Crystal record: CaPuO4 (R-3m)

This crystal was derived from CaUO4 (R-3m) by replacing U by Pu.

PBEsol: plane-wave DFT (our DFT code), gave the structure
PBEsol+U: plane-wave DFT (our DFT code; an effective U of 4 eV on Pu f (orthogonalised atomic orbitals)), relaxed for itself

Computing times, on virtual CPUs of a shared AMD EPYC server
Method | k-points | One run
PBEsol (our DFT code) | 11×11×11 | 46 s on 1 CPU
PBEsol+U (our DFT code) | 11×11×11 | 82 s on 1 CPU
r2SCAN (VASP) | 11×11×11 | not given
MVS (VASP) | 11×11×11 | not given
HSE06 (our DFT code) | 10×10×10 | 5.8 min on 16 CPUs
M06-SX (VASP) | 6×6×6 | not given
One run is the wall time to compute the 6-atom cell from scratch, at fixed geometry with those k-points, plus any analysis of its bands, orbitals and charges, which differs between methods.

PBEsol often misses the gap of magnetic compounds like this one. In compounds of U, Np and Pu the orbital moment opposes the spin and is usually the larger, so a spin moment doesn't compare with a measured moment. A false metallic state tends to favour parallel spins. Real UO2, for one, is an antiferromagnet, and NpO2 and PuO2 have no ordered moment. Spin-orbit coupling is strong in a 5f shell, and a method leaves it out unless its name or settings say otherwise. Energies that count from Pu use its fcc form with parallel spins, and not the stable α phase. PBEsol: Without a Hubbard U, the 5f levels lie too near the Fermi level, and PBEsol's volumes for magnetic 5f compounds are typically 4 to 5% below the measured ones. PBEsol+U: A partly filled 5f shell can settle in one of several states, which need not be the lowest, nor the same in every cell. Bulk CaPuO4 was computed with parallel spins. At its relaxed geometry under PBEsol, the lower of two antiparallel starts ends within 15 meV per magnetic atom, so the true order is left open.

The crystal is trigonal (R-3m). Its primitive cell in POSCAR format:
CaPuO4
1.0
-1.9183 3.3225 0
1.9183 3.3225 0
1.9183 -1.1075 -5.7698
O Ca Pu
4 1 1
Direct
0.2738 0.3631 0.9107
0.7262 0.6369 0.0893
0.2244 0.8878 0.3366
0.7756 0.1122 0.6634
0 0.5 0.5
0 0 0

Property | PBEsol | PBEsol+U
Formation energy (eV/atom) | −2.925 | n/a
Spin moment per atom (μB) | 0.33 | 0.33
Volume per atom (Å³) | 12.26 | 12.67
Bulk modulus (GPa) | 147 | n/a

At 0 K, PBEsol finds no imaginary vibration at the zone centre.